Relaxed structures: SrCu2O2

In SrCu2O2, one Sr atom in 6 was replaced by Ag, Ba or Lu. All runs used one cell of 30 atoms, in which the atoms and the lattice relaxed.

SrCu2O2 (Fddd), relaxed in PBE (VASP):
{"group": "Fddd", "origin": 2, "cell": {"a": 7.852, "b": 7.854, "c": 9.862}, "sites": [["Cu", "16c", 0, 0, 0], ["O", "16g", 0.125, 0.125, 0.3751], ["Sr", "8b", 0.125, 0.125, 0.625]]}

Ag substituting for Sr in SrCu2O2 (Fddd), 1 in 6, spin-polarized, relaxed in PBE (VASP):
{"group": "F222", "cell": {"a": 8.057, "b": 9.521, "c": 23.841}, "sites": [["Ag", "4d", 0.25, 0.25, 0.75], ["Cu", "16k", 0.1246, 0.1351, 0.8738], ["Cu", "16k", 0.1251, 0.1137, 0.2057], ["Cu", "16k", 0.1253, 0.1284, 0.5435], ["O", "8f", 0, 0.2481, 0.5], ["O", "8i", 0.25, 0.0089, 0.75], ["O", "16k", 0.033, 0.2477, 0.1592], ["O", "16k", 0.2491, 0.007, 0.9144], ["Sr", "4a", 0, 0, 0], ["Sr", "8g", 0, 0, 0.3265], ["Sr", "8h", 0.25, 0.25, 0.0822]]}

Ba substituting for Sr in SrCu2O2 (Fddd), 1 in 6, relaxed in PBE (VASP):
{"group": "F222", "cell": {"a": 7.913, "b": 9.89, "c": 23.768}, "sites": [["Ba", "4c", 0.25, 0.25, 0.25], ["Cu", "16k", 0.1225, 0.1258, 0.3771], ["Cu", "16k", 0.1249, 0.1252, 0.0413], ["Cu", "16k", 0.1296, 0.1334, 0.7071], ["O", "8f", 0, 0.2499, 0], ["O", "8i", 0.25, 0.0106, 0.75], ["O", "16k", 0.0081, 0.2488, 0.8384], ["O", "16k", 0.2491, 0.0011, 0.0831], ["Sr", "4b", 0, 0, 0.5], ["Sr", "8g", 0, 0, 0.1647], ["Sr", "8h", 0.25, 0.25, 0.5818]]}

Lu substituting for Sr in SrCu2O2 (Fddd), 1 in 6, spin-polarized, relaxed in PBE (VASP):
{"group": "F222", "cell": {"a": 7.888, "b": 9.656, "c": 23.88}, "sites": [["Cu", "16k", 0.119, 0.1196, 0.7115], ["Cu", "16k", 0.1252, 0.1227, 0.0434], ["Cu", "16k", 0.1291, 0.1244, 0.3697], ["Lu", "4c", 0.25, 0.25, 0.25], ["O", "8f", 0, 0.2468, 0], ["O", "8i", 0.25, 0.0144, 0.25], ["O", "16k", 0.0378, 0.2485, 0.3173], ["O", "16k", 0.2431, 0.0007, 0.5841], ["Sr", "4b", 0, 0, 0.5], ["Sr", "8g", 0, 0, 0.1674], ["Sr", "8h", 0.25, 0.25, 0.5767]]}
